Relaxed structures: HfTiVTe6

In HfTiVTe6, every Ti atom was replaced by Nb, Mo or W. Each began in the structure of HfTiVTe6, and the atoms and the lattice relaxed within its symmetry.

HfTiVTe6 (P3m1), spin-polarized, unstable to distortion according to a learned potential, relaxed in rev-vdW-DF2 (VASP):
{"group": "P3m1", "cell": {"a": 3.789, "c": 19.562}, "sites": [["Hf", "1a", 0, 0, 0.3316], ["Te", "1b", "1/3", "2/3", 0.08], ["Te", "1b", "1/3", "2/3", 0.4259], ["Te", "1b", "1/3", "2/3", 0.7587], ["Te", "1c", "2/3", "1/3", 0.2372], ["Te", "1c", "2/3", "1/3", 0.5843], ["Te", "1c", "2/3", "1/3", 0.9138], ["Ti", "1a", 0, 0, 0.6715], ["V", "1a", 0, 0, 0.9969]]}

HfTiVTe6 (P3m1), spin-polarized, unstable to distortion according to a learned potential, relaxed in r2SCAN+rVV10 (VASP):
{"group": "P3m1", "cell": {"a": 3.839, "c": 19.717}, "sites": [["Hf", "1a", 0, 0, 0.3315], ["Te", "1b", "1/3", "2/3", 0.0785], ["Te", "1b", "1/3", "2/3", 0.4231], ["Te", "1b", "1/3", "2/3", 0.7565], ["Te", "1c", "2/3", "1/3", 0.24], ["Te", "1c", "2/3", "1/3", 0.5867], ["Te", "1c", "2/3", "1/3", 0.9152], ["Ti", "1a", 0, 0, 0.6717], ["V", "1a", 0, 0, 0.9969]]}

HfNbVTe6 (P3m1), spin-polarized, unstable to distortion according to a learned potential, relaxed in r2SCAN+rVV10 (VASP):
{"group": "P3m1", "cell": {"a": 3.803, "c": 19.984}, "sites": [["Hf", "1a", 0, 0, 0.3301], ["Nb", "1a", 0, 0, 0.6722], ["Te", "1b", "1/3", "2/3", 0.079], ["Te", "1b", "1/3", "2/3", 0.4214], ["Te", "1b", "1/3", "2/3", 0.7608], ["Te", "1c", "2/3", "1/3", 0.239], ["Te", "1c", "2/3", "1/3", 0.5834], ["Te", "1c", "2/3", "1/3", 0.9163], ["V", "1a", 0, 0, 0.9977]]}

HfMoVTe6 (P3m1), spin-polarized, unstable to distortion according to a learned potential, relaxed in r2SCAN+rVV10 (VASP):
{"group": "P3m1", "cell": {"a": 3.757, "c": 19.974}, "sites": [["Hf", "1a", 0, 0, 0.3323], ["Mo", "1a", 0, 0, 0.6724], ["Te", "1b", "1/3", "2/3", 0.0778], ["Te", "1b", "1/3", "2/3", 0.4246], ["Te", "1b", "1/3", "2/3", 0.7583], ["Te", "1c", "2/3", "1/3", 0.2402], ["Te", "1c", "2/3", "1/3", 0.5865], ["Te", "1c", "2/3", "1/3", 0.9127], ["V", "1a", 0, 0, 0.9953]]}

HfWVTe6 (P3m1), spin-polarized, unstable to distortion according to a learned potential, relaxed in r2SCAN+rVV10 (VASP):
{"group": "P3m1", "cell": {"a": 3.755, "c": 20.159}, "sites": [["Hf", "1a", 0, 0, 0.3319], ["Te", "1b", "1/3", "2/3", 0.0783], ["Te", "1b", "1/3", "2/3", 0.4236], ["Te", "1b", "1/3", "2/3", 0.7566], ["Te", "1c", "2/3", "1/3", 0.2407], ["Te", "1c", "2/3", "1/3", 0.5869], ["Te", "1c", "2/3", "1/3", 0.9142], ["V", "1a", 0, 0, 0.9962], ["W", "1a", 0, 0, 0.6717]]}
